Crystal record: TaCrCN (P3m1)

This crystal was modelled from TaMoCN (P3m1; itself made from MoN by substitution) by replacing Mo by Cr.

Method
VASP relaxed the cell in PBEsol, with PBE PAW potentials (C, N, Cr_pv, Ta_pv), a 520 eV cutoff, Gaussian smearing of 0.1 eV. A copy was also relaxed with the machine-learned potential SevenNet-0 and r2SCAN (VASP).

Computing times, on virtual CPUs of a shared server
Method | k-points | Work | Runs | Total CPU time
PBEsol (VASP) | 15×15×7 | 6 cells of 4 atoms, relaxed | 51 | 68 min
r2SCAN (VASP) | 15×15×7 | 6 cells of 4 atoms, relaxed | 35 | 60 min
SevenNet-0 | n/a | 6 cells of 4 atoms, relaxed, some with phonons and elastic constants | 152 | 1 min
This crystal was computed as one of a series. A total includes any relaxation, mostly from another method's geometry, and further runs for band edges, spin states, other properties or references, whose cells and meshes can differ.

The properties listed below are for a state with no moment on Cr. The formation energy's elemental references include diamond-cubic C. The Fermi velocity is from interpolated bands, which at times puts it 10 to 20% too low. The density of states is a broadened average over interpolated bands, and can be 20% or more from the value at the Fermi level itself.

Structure
The crystal is trigonal (P3m1). Its primitive cell in extended XYZ format, in Å:
4
Lattice="2.8454 0 0 -1.4227 2.4642 0 0 0 5.4711" pbc="T T T"
C 1.423 0.821 3.967
N 0 0 1.46
Cr 0 1.643 2.759
Ta 0 1.643 0.021

Properties
Formation energy (eV/atom): PBEsol gives −0.471, SevenNet-0 gives −0.371, r2SCAN gives −0.360
Volume per atom (Å³): PBEsol gives 9.59, SevenNet-0 gives 10.29, r2SCAN gives 9.80
Density of states at E_F (states/eV per atom): PBEsol gives 0.48, r2SCAN gives 0.49
Mean Fermi velocity (10⁵ m/s): PBEsol gives 2.8, r2SCAN gives 2.7

It has no band gap in PBEsol, and the states at the Fermi level are mainly Cr d and Ta d.

Stability
At 0 K, SevenNet-0 finds it unstable, with imaginary vibration at the zone centre (down to 64i cm⁻¹).